Magnetic moments of V6As3P (Cmc21)

The starting structure is that of Mn3As2 (Cmc21), with Mn replaced by V, and the As on one of its sites replaced by P.

Method
VASP relaxed the atoms and the lattice in PBE, with PBE PAW potentials (P, V_pv, As), a 520 eV cutoff, Gaussian smearing of 0.1 eV and 8×8×2 k-points along the computed cell's own vectors. The spins are collinear and spin–orbit coupling is left out, so no moment has an orbital part. An atom's moment is the part within a sphere round it, so the atoms' moments needn't add up to the cell's.

Computing times, on virtual CPUs of a shared server
Method | k-points | Work | Runs | Total CPU time
PBE (VASP) | 8×8×2 | 1 cell of 20 atoms, relaxed | 6 | 8.8 h
A total includes any relaxation, mostly from another method's geometry, and further runs for band edges, spin states, other properties or references, whose cells and meshes can differ.

The PBE formation energy is against the pure elements, each relaxed by the same method, and has no fitted corrections. In a test on known compounds, such values lay typically 0.05 eV per atom from measured enthalpies, and over 0.18 in one case of ten. It doesn't show whether the crystal is stable against other compounds.

Structure
The crystal is orthorhombic (Cmc21). Its 20-atom cell in fractional coordinates:
a, b, c = 3.287, 7.088, 12.711 Å; α, β, γ = 90°, 90°, 76.59°
P 0.7546 0.4907 0.5332
P 0.2454 0.5093 0.0332
V 0.8218 0.3564 0.9302
V 0.414 0.172 0.1106
V 0.0328 0.9343 0.7906
V 0.7611 0.4778 0.1681
V 0.6243 0.7514 0.9858
V 0.2389 0.5222 0.6681
V 0.9028 0.1944 0.64
V 0.3757 0.2486 0.4858
V 0.1782 0.6436 0.4302
V 0.9672 0.0657 0.2906
V 0.0972 0.8056 0.14
V 0.586 0.828 0.6106
As 0.6076 0.7849 0.2899
As 0.6705 0.659 0.7988
As 0.3924 0.2151 0.7899
As 0.9893 0.0214 0.9831
As 0.3295 0.341 0.2988
As 0.0107 0.9786 0.4831

Spin moments in μB, in the same order of atoms:
PBE: 0.00 0.00 0.00 0.00 0.00 0.00 0.00 0.00 0.00 0.00 0.00 0.00 0.00 0.00 0.00 0.00 0.00 0.00 0.00 0.00

Results
Property | Method and value
Net spin moment of the 20-atom cell | PBE gives 0.00 μB
Formation energy | PBE gives −0.504 eV/atom
Volume | PBE gives 14.40 Å³ per atom

In PBE the state given has no atom with a moment of 0.1 μB or more, and no gap or one of under 0.1 eV. Its spins started with sizes of 2.5 μB on V. The crystal was first relaxed from a start with parallel spins, and two other patterns of signs were then tried at that geometry. Both ended with much the same moments as the first. An order that wasn't tried may lie lower. The relaxation kept the symmetry of the atoms and their starting spins. Any distortions of under 0.02 Å were then averaged out.